Crystal record: PbCdSnH2 (P3m1)

This crystal was modelled from SrCdSnH2 (P3m1; itself made from SrAl2H2 by substitution) by replacing Sr by Pb.

We optimised the atoms and lattice with plane-wave PBEsol, keeping the symmetry. For comparison we relaxed it with the machine-learned potential MACE-MPA-0 and r2SCAN.

Computing times, on virtual CPUs of a shared Intel Xeon (Granite Rapids) server
Method | k-points | One run
PBEsol | 9×9×8 | 19 s on 1 CPU
r2SCAN | 9×9×8 | 43 s on 1 CPU
HSEsol | 5×5×5 | 2.8 min on 1 CPU
MACE-MPA-0 | n/a | under 1 s on 1 CPU
One run is the wall time to compute the 5-atom cell from scratch, at fixed geometry with those k-points, plus any analysis of its bands, orbitals and charges, which differs between methods.

A machine-learned potential finds that this structure, once disturbed, distorts and gains at least 19 meV per atom. Spin-orbit coupling is left out of the properties listed below, though the crystal holds Pb.

data_PbCdSnH2
_symmetry_space_group_name_H-M 'P3m1'
_symmetry_Int_Tables_number 156
_cell_length_a 4.781
_cell_length_b 4.781
_cell_length_c 4.709
_cell_angle_alpha 90
_cell_angle_beta 90
_cell_angle_gamma 120
loop_
_atom_site_label
_atom_site_fract_x
_atom_site_fract_y
_atom_site_fract_z
H1 0.3333 0.6667 0.9769
H2 0.6667 0.3333 0.0568
Pb1 0 0 0.9368
Cd1 0.6667 0.3333 0.4413
Sn1 0.3333 0.6667 0.5882

At 0 K, PBEsol finds it unstable, with imaginary vibration at the zone centre (down to 87i cm⁻¹). In PBEsol it is unstable against its elements.

Property | PBEsol | MACE-MPA-0 | r2SCAN
Band gap (eV) | 0.00 | n/a | 0.47
Formation energy (eV/atom) | 0.258 | 0.247 | 0.281
Volume per atom (Å³) | 18.64 | 19.91 | 20.33
Harmonic-mean electron mass (m_e) | n/a | n/a | 0.803
Harmonic-mean hole mass (m_e) | n/a | n/a | 0.76
Highest TO phonon at Γ (cm⁻¹) | 1391 | 1340 | 1553

It has no band gap in PBEsol.